Relaxed structures: V2CrGaO6

One point defect at a time was put into V2CrGaO6: V vacancy (site 2 of 2); V-on-Cr antisite; V interstitial. The perfect cell has 40 atoms. Its lattice was held, and the atoms relaxed.

V2CrGaO6 (R3), spin-polarized, relaxed in r2SCAN:
{"group": "R3", "cell": {"a": 5.001, "c": 13.676}, "sites": [["Cr", "3a", 0, 0, 0.5095], ["Ga", "3a", 0, 0, 0.0015], ["O", "9b", 0.0046, 0.6963, 0.1065], ["O", "9b", 0.0047, 0.3083, 0.6071], ["V", "3a", 0, 0, 0.2053], ["V", "3a", 0, 0, 0.7102]]}

A neutral V vacancy (site 2 of 2) in V2CrGaO6 (R3), 40-atom cell, spin-polarized, relaxed in r2SCAN:
{"group": "R3", "cell": {"a": 10.002, "c": 13.676}, "sites": [["Cr", "3a", 0, 0, 0.4896], ["Cr", "9b", 0.0047, 0.5004, 0.4888], ["Ga", "3a", 0, 0, 0.9864], ["Ga", "9b", 0.1641, 0.8296, 0.3349], ["O", "9b", 0.0082, 0.3508, 0.3937], ["O", "9b", 0.0095, 0.6753, 0.2245], ["O", "9b", 0.0151, 0.184, 0.2277], ["O", "9b", 0.0248, 0.8233, 0.7188], ["O", "9b", 0.154, 0.1511, 0.393], ["O", "9b", 0.1667, 0.4877, 0.2259], ["O", "9b", 0.1685, 0.0061, 0.904], ["O", "9b", 0.1719, 0.6801, 0.7276], ["V", "3a", 0, 0, 0.2884], ["V", "9b", 0.0029, 0.5002, 0.2892], ["V", "9b", 0.0058, 0.5047, 0.7943]]}

A neutral V vacancy (site 2 of 2) in V2CrGaO6 (R3), 40-atom cell, spin-polarized, relaxed in PBEsol:
{"group": "R3", "cell": {"a": 9.87, "c": 13.696}, "sites": [["Cr", "3a", 0, 0, 0.489], ["Cr", "9b", 0.1672, 0.8326, 0.8193], ["Ga", "3a", 0, 0, 0.9746], ["Ga", "9b", 0.1693, 0.8278, 0.3382], ["O", "9b", 0.0022, 0.1718, 0.8988], ["O", "9b", 0.0098, 0.672, 0.2235], ["O", "9b", 0.011, 0.3343, 0.728], ["O", "9b", 0.0154, 0.1747, 0.2275], ["O", "9b", 0.0267, 0.8312, 0.7217], ["O", "9b", 0.1579, 0.1548, 0.3939], ["O", "9b", 0.1647, 0.4855, 0.2272], ["O", "9b", 0.1691, 0.6766, 0.7222], ["V", "3a", 0, 0, 0.2959], ["V", "9b", 0.0084, 0.5072, 0.7989], ["V", "9b", 0.1673, 0.8318, 0.6249]]}

A neutral V-on-Cr antisite in V2CrGaO6 (R3), 40-atom cell, spin-polarized, relaxed in r2SCAN:
{"group": "R3", "cell": {"a": 10.002, "c": 13.676}, "sites": [["Cr", "9b", 0.0001, 0.5002, 0.4904], ["Ga", "3a", 0, 0, 0.9983], ["Ga", "9b", 0.0006, 0.5001, 0.9986], ["O", "9b", 0.0019, 0.6546, 0.8933], ["O", "9b", 0.002, 0.3482, 0.3928], ["O", "9b", 0.0022, 0.8481, 0.3922], ["O", "9b", 0.0026, 0.1542, 0.8935], ["O", "9b", 0.0123, 0.8311, 0.726], ["O", "9b", 0.0123, 0.1809, 0.2263], ["O", "9b", 0.1671, 0.4851, 0.2276], ["O", "9b", 0.1691, 0.6811, 0.7263], ["V", "3a", 0, 0, 0.2888], ["V", "3a", 0, 0, 0.4945], ["V", "3a", 0, 0, 0.7947], ["V", "9b", 0.1664, 0.833, 0.1278], ["V", "9b", 0.1668, 0.8323, 0.6234]]}

A neutral V-on-Cr antisite in V2CrGaO6 (R3), 40-atom cell, spin-polarized, relaxed in PBEsol (doubtful):
{"group": "R3", "cell": {"a": 9.87, "c": 13.696}, "sites": [["Cr", "9b", 0.1666, 0.8331, 0.8205], ["Ga", "3a", 0, 0, 0.9989], ["Ga", "9b", 0.1662, 0.3351, 0.33], ["O", "9b", 0.0115, 0.6737, 0.225], ["O", "9b", 0.0115, 0.3356, 0.7264], ["O", "9b", 0.0118, 0.8355, 0.7254], ["O", "9b", 0.0122, 0.1759, 0.2256], ["O", "9b", 0.1567, 0.0014, 0.8936], ["O", "9b", 0.1599, 0.1579, 0.3884], ["O", "9b", 0.1612, 0.4851, 0.2273], ["O", "9b", 0.1645, 0.6762, 0.726], ["V", "3a", 0, 0, 0.2963], ["V", "3a", 0, 0, 0.4849], ["V", "3a", 0, 0, 0.7998], ["V", "9b", 0.1668, 0.8329, 0.6296], ["V", "9b", 0.1676, 0.8302, 0.1324]]}

A neutral V interstitial in V2CrGaO6 (R3), 40-atom cell, spin-polarized, relaxed in r2SCAN:
{"group": "R3", "cell": {"a": 10.002, "c": 13.676}, "sites": [["Cr", "3a", 0, 0, 0.4685], ["Cr", "9b", 0.0023, 0.5014, 0.4911], ["Ga", "3a", 0, 0, 0.0114], ["Ga", "9b", 0.0083, 0.503, 0.995], ["O", "9b", 0.002, 0.6513, 0.891], ["O", "9b", 0.0045, 0.8328, 0.7248], ["O", "9b", 0.0067, 0.1598, 0.902], ["O", "9b", 0.007, 0.3477, 0.3942], ["O", "9b", 0.0139, 0.1884, 0.2242], ["O", "9b", 0.1583, 0.1551, 0.386], ["O", "9b", 0.1669, 0.0066, 0.557], ["O", "9b", 0.1693, 0.6842, 0.7291], ["V", "3a", 0, 0, 0.2827], ["V", "3a", 0, 0, 0.6406], ["V", "3a", 0, 0, 0.8185], ["V", "9b", 0.1669, 0.3363, 0.1276], ["V", "9b", 0.1683, 0.8315, 0.6281]]}

A neutral V interstitial in V2CrGaO6 (R3), 40-atom cell, spin-polarized, relaxed in PBEsol:
{"group": "R3", "cell": {"a": 9.87, "c": 13.696}, "sites": [["Cr", "3a", 0, 0, 0.969], ["Cr", "9b", 0.0027, 0.5025, 0.9882], ["Ga", "3a", 0, 0, 0.5061], ["Ga", "9b", 0.0102, 0.5028, 0.4931], ["O", "9b", 0.0017, 0.8304, 0.2262], ["O", "9b", 0.0024, 0.1593, 0.3992], ["O", "9b", 0.0051, 0.3467, 0.8933], ["O", "9b", 0.0106, 0.1809, 0.7231], ["O", "9b", 0.014, 0.6776, 0.7253], ["O", "9b", 0.1589, 0.1533, 0.8841], ["O", "9b", 0.1639, 0.6768, 0.2284], ["O", "9b", 0.1667, 0.0048, 0.0595], ["V", "3a", 0, 0, 0.1466], ["V", "3a", 0, 0, 0.3142], ["V", "3a", 0, 0, 0.7873], ["V", "9b", 0.1665, 0.8298, 0.1322], ["V", "9b", 0.1677, 0.3385, 0.6302]]}
